Relaxed structures: Y5Zn

Films of Y5Zn with (110) faces were cut to different thicknesses. Each has the bulk's composition, and bare surfaces. The in-plane lattice was held at the bulk's, and all atoms relaxed.

The (110) surface of Y5Zn (P4/mmm), 5.0 Å film, relaxed in PBEsol (GPAW):
12
Lattice="13.4979 0 0 0 4.975 0 0 0 15.4875" pbc="T T F"
Y 2.484 0 6.644
Zn 6.749 0 6.614
Y 11.014 0 6.644
Y 0 2.488 6.578
Y 4.984 2.488 6.594
Y 8.514 2.488 6.594
Y 2.484 2.488 8.843
Y 11.014 2.488 8.843
Y 0 0 8.91
Y 4.984 0 8.893
Y 8.514 0 8.893
Zn 6.749 2.488 8.874

The (110) surface of Y5Zn (P4/mmm), 7.5 Å film, relaxed in PBEsol (GPAW):
18
Lattice="13.4979 0 0 0 4.975 0 0 0 17.975" pbc="T T F"
Zn 6.749 0 6.587
Y 0 2.488 6.572
Y 5.059 2.488 6.574
Y 8.439 2.488 6.574
Y 2.473 0 6.702
Y 11.025 0 6.702
Y 0 0 8.988
Y 4.947 0 8.988
Y 8.551 0 8.988
Y 2.526 2.488 8.988
Zn 6.749 2.488 8.988
Y 10.972 2.488 8.988
Y 2.473 0 11.273
Y 11.025 0 11.273
Zn 6.749 0 11.388
Y 0 2.488 11.403
Y 5.059 2.488 11.401
Y 8.439 2.488 11.401
